Mn6IrNi (P4/mmm)

This crystal was modelled from Mn6PtNi (P4/mmm; itself made from Fe3Pt by substitution) by replacing Pt by Ir.

We optimised the atoms and lattice with plane-wave PBEsol in VASP, keeping the symmetry. We then ran PBE (Quantum ESPRESSO) on the result. For comparison we relaxed it with the machine-learned potential MACE-MPA-0.

Computing times, on virtual CPUs of a shared server
Method | k-points | One run
PBEsol (VASP) | 11×11×6 | not given
PBE (Quantum ESPRESSO) | 11×11×6 | 6.4 min on 12 CPUs
r2SCAN (VASP) | 11×11×6 | not given
MACE-MPA-0 | n/a | under 1 s on 1 CPU
One run is the wall time to compute the 8-atom cell from scratch, at fixed geometry with those k-points, plus any analysis of its bands, orbitals and charges, which differs between methods.

The density of states is a broadened average over interpolated bands, and can be 20% or more from the value at the Fermi level itself. The formation energy's elemental references include antiferromagnetic fcc Mn. The spins were started parallel, and another order may lie lower.

data_Mn6IrNi
_symmetry_space_group_name_H-M 'P4/mmm'
_symmetry_Int_Tables_number 123
_cell_length_a 3.529
_cell_length_b 3.529
_cell_length_c 6.954
_cell_angle_alpha 90
_cell_angle_beta 90
_cell_angle_gamma 90
loop_
_atom_site_label
_atom_site_fract_x
_atom_site_fract_y
_atom_site_fract_z
Mn1 0.5 0.5 0
Mn2 0 0.5 0.2598
Mn3 0.5 0.5 0.5
Ni1 0 0 0.5
Ir1 0 0 0

At 0 K, MACE-MPA-0 finds no imaginary vibration in a supercell of 32 atoms.

Property | PBEsol | MACE-MPA-0 | PBE
Formation energy (eV/atom) | −0.047 | −0.110 | n/a
Spin moment per atom (μB) | 0.07 | n/a | 0.13
Volume per atom (Å³) | 10.83 | 11.90 | n/a
Bulk modulus (GPa) | n/a | 126 | n/a
Density of states at E_F (states/eV per atom) | 1.34 | n/a | 1.31

It has no band gap in PBEsol, and the states at the Fermi level are mainly Mn d. In Quantum ESPRESSO, PBEsol converged to another spin state.